Relaxed structures: Sc6AsPS4

In Sc6AsPS4, every Sc atom was replaced by Al or In. Each began in the structure of Sc6AsPS4, and the atoms and the lattice relaxed within its symmetry.

Sc6AsPS4 (C2/m), relaxed in SOGGA11 (VASP):
{"group": "C2/m", "cell": {"a": 19.387, "b": 3.751, "c": 6.504, "beta": 109.56}, "sites": [["As", "2d", 0, 0.5, 0.5], ["P", "2a", 0, 0, 0], ["S", "4i", 0.168, 0, 0.5009], ["S", "4i", 0.1694, 0.5, 0.0033], ["Sc", "4i", 0.0843, 0.5, 0.2452], ["Sc", "4i", 0.086, 0, 0.7588], ["Sc", "4i", 0.2498, 0.5, 0.7494]]}

Sc6AsPS4 (C2/m), relaxed in r2SCAN+SOC (our DFT code):
{"group": "C2/m", "cell": {"a": 19.344, "b": 3.732, "c": 6.474, "beta": 109.48}, "sites": [["As", "2d", 0, 0.5, 0.5], ["P", "2a", 0, 0, 0], ["S", "4i", 0.168, 0, 0.501], ["S", "4i", 0.1688, 0.5, 0.0027], ["Sc", "4i", 0.0822, 0.5, 0.2417], ["Sc", "4i", 0.084, 0, 0.7581], ["Sc", "4i", 0.25, 0.5, 0.7512]]}

Al6AsPS4 (C2/m), relaxed in PBEsol (our DFT code):
{"group": "C2/m", "cell": {"a": 18.705, "b": 3.634, "c": 6.298, "beta": 109.65}, "sites": [["Al", "4i", 0.0779, 0.5, 0.2368], ["Al", "4i", 0.0799, 0, 0.7547], ["Al", "4i", 0.2491, 0.5, 0.7445], ["As", "2d", 0, 0.5, 0.5], ["P", "2a", 0, 0, 0], ["S", "4i", 0.1707, 0, 0.5028], ["S", "4i", 0.1708, 0.5, 0.0047]]}

Al6AsPS4 (C2/m), relaxed in SOGGA11 (VASP):
{"group": "C2/m", "cell": {"a": 18.669, "b": 3.647, "c": 6.321, "beta": 109.78}, "sites": [["Al", "4i", 0.0793, 0.5, 0.2394], ["Al", "4i", 0.0811, 0, 0.7549], ["Al", "4i", 0.2491, 0.5, 0.7453], ["As", "2d", 0, 0.5, 0.5], ["P", "2a", 0, 0, 0], ["S", "4i", 0.1709, 0, 0.5028], ["S", "4i", 0.1713, 0.5, 0.0053]]}

Al6AsPS4 (C2/m), relaxed in r2SCAN+SOC (our DFT code):
{"group": "C2/m", "cell": {"a": 18.901, "b": 3.65, "c": 6.318, "beta": 109.51}, "sites": [["Al", "4i", 0.0766, 0.5, 0.2354], ["Al", "4i", 0.0786, 0, 0.7535], ["Al", "4i", 0.2491, 0.5, 0.7445], ["As", "2d", 0, 0.5, 0.5], ["P", "2a", 0, 0, 0], ["S", "4i", 0.1719, 0.5, 0.0053], ["S", "4i", 0.1727, 0, 0.5054]]}

Al6AsPS4 (C2/m), relaxed in HSE06 (our DFT code):
{"group": "C2/m", "cell": {"a": 18.851, "b": 3.642, "c": 6.303, "beta": 109.52}, "sites": [["Al", "4i", 0.0769, 0.5, 0.2356], ["Al", "4i", 0.0789, 0, 0.7538], ["Al", "4i", 0.2491, 0.5, 0.7445], ["As", "2d", 0, 0.5, 0.5], ["P", "2a", 0, 0, 0], ["S", "4i", 0.1722, 0.5, 0.0057], ["S", "4i", 0.1727, 0, 0.5053]]}

In6AsPS4 (C2/m), relaxed in PBEsol (our DFT code):
{"group": "C2/m", "cell": {"a": 20.288, "b": 3.945, "c": 6.832, "beta": 109.67}, "sites": [["As", "2d", 0, 0.5, 0.5], ["In", "4i", 0.0789, 0.5, 0.2394], ["In", "4i", 0.0805, 0, 0.7534], ["In", "4i", 0.2491, 0.5, 0.7456], ["P", "2a", 0, 0, 0], ["S", "4i", 0.166, 0, 0.4984], ["S", "4i", 0.1662, 0.5, 0.0005]]}

In6AsPS4 (C2/m), relaxed in SOGGA11 (VASP):
{"group": "C2/m", "cell": {"a": 20.303, "b": 3.973, "c": 6.877, "beta": 109.76}, "sites": [["As", "2d", 0, 0.5, 0.5], ["In", "4i", 0.0806, 0.5, 0.9187], ["In", "4i", 0.0819, 0, 0.4103], ["In", "4i", 0.2493, 0.5, 0.7519], ["P", "2a", 0, 0, 0], ["S", "4i", 0.1662, 0, 0.834], ["S", "4i", 0.1671, 0.5, 0.3329]]}

In6AsPS4 (C2/m), relaxed in r2SCAN+SOC (our DFT code):
{"group": "C2/m", "cell": {"a": 20.463, "b": 3.971, "c": 6.881, "beta": 109.57}, "sites": [["As", "2d", 0, 0.5, 0.5], ["In", "4i", 0.0785, 0.5, 0.9176], ["In", "4i", 0.08, 0, 0.407], ["In", "4i", 0.2491, 0.5, 0.7524], ["P", "2a", 0, 0, 0], ["S", "4i", 0.166, 0.5, 0.332], ["S", "4i", 0.1664, 0, 0.8342]]}

In6AsPS4 (C2/m), relaxed in HSE06 (our DFT code):
{"group": "C2/m", "cell": {"a": 21.24, "b": 3.93, "c": 6.818, "beta": 108.72}, "sites": [["As", "2d", 0, 0.5, 0.5], ["In", "4i", 0.0777, 0.5, 0.2393], ["In", "4i", 0.0793, 0, 0.7513], ["In", "4i", 0.2487, 0.5, 0.7448], ["P", "2a", 0, 0, 0], ["S", "4i", 0.1523, 0.5, 0.987], ["S", "4i", 0.1524, 0, 0.4843]]}

Al6AsPS4 (C2/m), held on the lattice of Sc6AsPS4, relaxed in r2SCAN (our DFT code):
{"group": "C2/m", "cell": {"a": 19.348, "b": 3.732, "c": 6.474, "beta": 109.48}, "sites": [["Al", "4i", 0.0749, 0.5, 0.233], ["Al", "4i", 0.0771, 0, 0.7528], ["Al", "4i", 0.2492, 0.5, 0.7434], ["As", "2d", 0, 0.5, 0.5], ["P", "2a", 0, 0, 0], ["S", "4i", 0.1732, 0.5, 0.0062], ["S", "4i", 0.1755, 0, 0.5095]]}

Al6AsPS4 (C2/m), held on the lattice of Sc6AsPS4, relaxed in PBEsol (our DFT code):
{"group": "C2/m", "cell": {"a": 19.103, "b": 3.686, "c": 6.396, "beta": 109.49}, "sites": [["Al", "4i", 0.0769, 0.5, 0.2354], ["Al", "4i", 0.0789, 0, 0.7542], ["Al", "4i", 0.2491, 0.5, 0.744], ["As", "2d", 0, 0.5, 0.5], ["P", "2a", 0, 0, 0], ["S", "4i", 0.1714, 0.5, 0.005], ["S", "4i", 0.1722, 0, 0.5048]]}

Al6AsPS4 (C2/m), held on the lattice of Sc6AsPS4, relaxed in SOGGA11 (VASP):
{"group": "C2/m", "cell": {"a": 19.386, "b": 3.751, "c": 6.504, "beta": 109.56}, "sites": [["Al", "4i", 0.0779, 0.5, 0.2371], ["Al", "4i", 0.0795, 0, 0.7535], ["Al", "4i", 0.2494, 0.5, 0.7446], ["As", "2d", 0, 0.5, 0.5], ["P", "2a", 0, 0, 0], ["S", "4i", 0.1725, 0.5, 0.0058], ["S", "4i", 0.1737, 0, 0.5066]]}

Al6AsPS4 (C2/m), held on the lattice of Sc6AsPS4, relaxed in r2SCAN+SOC (our DFT code):
{"group": "C2/m", "cell": {"a": 19.344, "b": 3.732, "c": 6.474, "beta": 109.48}, "sites": [["Al", "4i", 0.0749, 0.5, 0.233], ["Al", "4i", 0.0772, 0, 0.7528], ["Al", "4i", 0.2492, 0.5, 0.7433], ["As", "2d", 0, 0.5, 0.5], ["P", "2a", 0, 0, 0], ["S", "4i", 0.1732, 0.5, 0.006], ["S", "4i", 0.1755, 0, 0.5096]]}

Al6AsPS4 (C2/m), held on the lattice of Sc6AsPS4, relaxed in HSE06 (our DFT code):
{"group": "C2/m", "cell": {"a": 19.26, "b": 3.718, "c": 6.453, "beta": 109.49}, "sites": [["Al", "4i", 0.0753, 0.5, 0.2334], ["Al", "4i", 0.0774, 0, 0.7531], ["Al", "4i", 0.2492, 0.5, 0.7435], ["As", "2d", 0, 0.5, 0.5], ["P", "2a", 0, 0, 0], ["S", "4i", 0.1734, 0.5, 0.0066], ["S", "4i", 0.1754, 0, 0.5093]]}
